Relaxed structures: MgCdSe2

Biaxial strain was applied to MgCdSe2 in the (11-20) plane. Positive strain is tensile. The atoms and the rest of the lattice relaxed, so that the only stress is the imposed one.

MgCdSe2 (P3m1), -0.75% biaxial strain in the (11-20) plane, relaxed in PBE (GPAW):
{"group": "Cm", "cell": {"a": 7.418, "b": 4.349, "c": 6.949, "beta": 90.0}, "sites": [["Cd", "2a", 0.4997, 0.5, 0.5019], ["Mg", "2a", 0.1671, 0.5, 0.9952], ["Se", "2a", 0.0025, 0, 0.8859], ["Se", "2a", 0.1641, 0.5, 0.3687]]}

MgCdSe2 (P3m1), +0.75% biaxial strain in the (11-20) plane, relaxed in PBE (GPAW):
{"group": "Cm", "cell": {"a": 7.53, "b": 4.283, "c": 7.054, "beta": 90.0}, "sites": [["Cd", "2a", 0.4999, 0.5, 0.4967], ["Mg", "2a", 0.3336, 0, 0.003], ["Se", "2a", 0.0022, 0, 0.1161], ["Se", "2a", 0.3311, 0, 0.6324]]}

MgCdSe2 (P3m1), +1.5% biaxial strain in the (11-20) plane, relaxed in PBE (GPAW):
{"group": "Cm", "cell": {"a": 7.586, "b": 4.252, "c": 7.106, "beta": 90.0}, "sites": [["Cd", "2a", 0.4998, 0.5, 0.4961], ["Mg", "2a", 0.3338, 0, 0.0023], ["Se", "2a", 0.004, 0, 0.117], ["Se", "2a", 0.329, 0, 0.6329]]}

MgCdSe2 (P3m1), +1.5% biaxial strain in the (11-20) plane, other dimensions held, relaxed in PBE (GPAW):
{"group": "Cm", "cell": {"a": 7.586, "b": 4.315, "c": 7.106, "beta": 90.0}, "sites": [["Cd", "2a", 0.4999, 0.5, 0.4971], ["Mg", "2a", 0.3336, 0, 0.0028], ["Se", "2a", 0.002, 0, 0.1164], ["Se", "2a", 0.3312, 0, 0.632]]}
